Relaxed structures: MgNb2Ir2

Films of MgNb2Ir2 with (100) faces were cut to different thicknesses. Each has the bulk's composition, and bare surfaces. Indices refer to the conventional cell of the ordered crystal (P4/mbm). The in-plane lattice was held at the bulk's, and all atoms relaxed.

The (100) surface of MgNb2Ir2 (P4/mbm), 3.8 Å film, relaxed in r2SCAN:
5
Lattice="7.6487 0 0 0 2.9565 0 0 0 15.5008" pbc="T T F"
Ir 1.354 0 6.574
Nb 6.751 1.478 6.856
Mg 3.824 0 7.75
Nb 0.898 1.478 8.645
Ir 6.295 0 8.927

The (100) surface of MgNb2Ir2 (P4/mbm), 3.8 Å film, relaxed in PBEsol:
5
Lattice="7.6405 0 0 0 2.9158 0 0 0 15.5008" pbc="T T F"
Ir 1.312 0 6.542
Nb 6.72 1.458 6.864
Mg 3.82 0 7.75
Nb 0.92 1.458 8.637
Ir 6.329 0 8.959

The (100) surface of MgNb2Ir2 (P4/mbm), 3.8 Å film, relaxed in r2SCAN+SOC:
5
Lattice="7.646 0 0 0 2.9585 0 0 0 15.5008" pbc="T T F"
Ir 1.378 0 6.603
Nb 6.764 1.479 6.844
Mg 3.823 0 7.75
Nb 0.882 1.479 8.657
Ir 6.268 0 8.897

The (100) surface of MgNb2Ir2 (P4/mbm), 7.6 Å film, relaxed in r2SCAN:
10
Lattice="7.6487 0 0 0 2.9565 0 0 0 19.3213" pbc="T T F"
Nb 6.503 1.478 6.55
Ir 0.983 0 6.854
Mg 3.756 0 7.562
Ir 6.642 0 8.751
Nb 1.239 1.478 9.049
Nb 5.063 1.478 10.272
Ir 2.817 0 10.57
Mg 7.58 0 11.759
Ir 4.807 0 12.467
Nb 2.679 1.478 12.772

The (100) surface of MgNb2Ir2 (P4/mbm), 7.6 Å film, relaxed in PBEsol:
10
Lattice="7.6405 0 0 0 2.9158 0 0 0 19.3213" pbc="T T F"
Nb 6.495 1.458 6.536
Ir 0.994 0 6.849
Mg 3.756 0 7.608
Ir 6.626 0 8.727
Nb 1.23 1.458 9.041
Nb 5.051 1.458 10.28
Ir 2.806 0 10.594
Mg 7.576 0 11.713
Ir 4.814 0 12.472
Nb 2.674 1.458 12.786

The (100) surface of MgNb2Ir2 (P4/mbm), 7.6 Å film, relaxed in r2SCAN+SOC:
10
Lattice="7.646 0 0 0 2.9585 0 0 0 19.3213" pbc="T T F"
Nb 6.499 1.479 6.554
Ir 0.982 0 6.849
Mg 3.754 0 7.571
Ir 6.641 0 8.751
Nb 1.239 1.479 9.049
Nb 5.062 1.479 10.273
Ir 2.818 0 10.57
Mg 7.577 0 11.75
Ir 4.805 0 12.472
Nb 2.676 1.479 12.767

The (100) surface of MgNb2Ir2 (P4/mbm), 11.5 Å film, relaxed in r2SCAN:
15
Lattice="7.6487 0 0 0 2.9565 0 0 0 23.1418" pbc="T T F"
Nb 6.515 1.478 6.537
Ir 1.004 0 6.867
Mg 3.776 0 7.604
Ir 6.615 0 8.738
Nb 1.207 1.478 9.063
Nb 5.105 1.478 10.366
Ir 2.84 0 10.531
Mg 0 0 11.571
Ir 4.808 0 12.61
Nb 2.544 1.478 12.776
Nb 6.442 1.478 14.079
Ir 1.033 0 14.404
Mg 3.873 0 15.538
Ir 6.645 0 16.274
Nb 1.134 1.478 16.605

The (100) surface of MgNb2Ir2 (P4/mbm), 11.5 Å film, relaxed in PBEsol:
15
Lattice="7.6405 0 0 0 2.9158 0 0 0 23.1418" pbc="T T F"
Nb 6.487 1.458 6.532
Ir 0.99 0 6.867
Mg 3.768 0 7.652
Ir 6.61 0 8.728
Nb 1.205 1.458 9.058
Nb 5.098 1.458 10.364
Ir 2.84 0 10.537
Mg 0 0 11.571
Ir 4.8 0 12.605
Nb 2.543 1.458 12.777
Nb 6.436 1.458 14.083
Ir 1.03 0 14.414
Mg 3.872 0 15.49
Ir 6.651 0 16.275
Nb 1.154 1.458 16.61

The (100) surface of MgNb2Ir2 (P4/mbm), 11.5 Å film, relaxed in r2SCAN+SOC:
15
Lattice="7.646 0 0 0 2.9585 0 0 0 23.1418" pbc="T T F"
Nb 6.505 1.479 6.546
Ir 0.991 0 6.853
Mg 3.765 0 7.596
Ir 6.618 0 8.741
Nb 1.218 1.479 9.054
Nb 5.092 1.479 10.352
Ir 2.833 0 10.542
Mg 0 0 11.571
Ir 4.813 0 12.6
Nb 2.554 1.479 12.79
Nb 6.428 1.479 14.088
Ir 1.028 0 14.401
Mg 3.881 0 15.545
Ir 6.655 0 16.289
Nb 1.141 1.479 16.596

The (100) surface of MgNb2Ir2 (P4/mbm), 15.3 Å film, relaxed in r2SCAN:
20
Lattice="7.6487 0 0 0 2.9565 0 0 0 26.9623" pbc="T T F"
Nb 6.49 1.478 6.548
Ir 0.959 0 6.831
Mg 3.761 0 7.553
Ir 6.643 0 8.746
Nb 1.259 1.478 9.029
Nb 5.063 1.478 10.302
Ir 2.825 0 10.564
Mg 7.644 0 11.569
Ir 4.841 0 12.56
Nb 2.582 1.478 12.826
Nb 6.406 1.478 14.136
Ir 1.017 0 14.402
Mg 3.819 0 15.393
Ir 6.649 0 16.398
Nb 1.239 1.478 16.661
Nb 5.083 1.478 17.933
Ir 2.819 0 18.216
Mg 7.585 0 19.409
Ir 4.783 0 20.132
Nb 2.666 1.478 20.414

The (100) surface of MgNb2Ir2 (P4/mbm), 15.3 Å film, relaxed in PBEsol:
20
Lattice="7.6405 0 0 0 2.9158 0 0 0 26.9623" pbc="T T F"
Nb 6.468 1.458 6.547
Ir 0.962 0 6.839
Mg 3.762 0 7.616
Ir 6.638 0 8.738
Nb 1.247 1.458 9.032
Nb 5.067 1.458 10.315
Ir 2.827 0 10.571
Mg 7.636 0 11.573
Ir 4.834 0 12.568
Nb 2.583 1.458 12.82
Nb 6.403 1.458 14.142
Ir 1.014 0 14.394
Mg 3.816 0 15.39
Ir 6.647 0 16.392
Nb 1.247 1.458 16.647
Nb 5.068 1.458 17.93
Ir 2.817 0 18.224
Mg 7.582 0 19.346
Ir 4.782 0 20.123
Nb 2.647 1.458 20.416

The (100) surface of MgNb2Ir2 (P4/mbm), 15.3 Å film, relaxed in r2SCAN+SOC:
20
Lattice="7.646 0 0 0 2.9585 0 0 0 26.9623" pbc="T T F"
Nb 6.489 1.479 6.556
Ir 0.962 0 6.827
Mg 3.76 0 7.56
Ir 6.644 0 8.748
Nb 1.26 1.479 9.029
Nb 5.062 1.479 10.302
Ir 2.824 0 10.565
Mg 7.64 0 11.571
Ir 4.835 0 12.56
Nb 2.577 1.479 12.826
Nb 6.4 1.479 14.136
Ir 1.012 0 14.402
Mg 3.817 0 15.392
Ir 6.647 0 16.397
Nb 1.239 1.479 16.66
Nb 5.083 1.479 17.934
Ir 2.821 0 18.214
Mg 7.583 0 19.402
Ir 4.785 0 20.136
Nb 2.666 1.479 20.407
